Relaxed structures: FePtGa2

In FePtGa2, every Pt atom was replaced by Co or Au. Each began in the structure of FePtGa2, and the atoms and the lattice relaxed within its symmetry.

FePtGa2 (P4/mmm), relaxed in PBEsol (VASP):
{"group": "P4/mmm", "cell": {"a": 2.976, "c": 5.872}, "sites": [["Fe", "1a", 0, 0, 0], ["Ga", "2h", 0.5, 0.5, 0.224], ["Pt", "1b", 0, 0, 0.5]]}

FeCoGa2 (P4/mmm), spin-polarized, relaxed in PBEsol (VASP):
{"group": "P4/mmm", "cell": {"a": 2.845, "c": 5.689}, "sites": [["Co", "1b", 0, 0, 0.5], ["Fe", "1a", 0, 0, 0], ["Ga", "2h", 0.5, 0.5, 0.2491]]}

FeCoGa2 (P4/mmm), held on the lattice of FePtGa2, spin-polarized, relaxed in PBEsol (VASP):
{"group": "P4/mmm", "cell": {"a": 2.976, "c": 5.872}, "sites": [["Co", "1b", 0, 0, 0.5], ["Fe", "1a", 0, 0, 0], ["Ga", "2h", 0.5, 0.5, 0.2522]]}
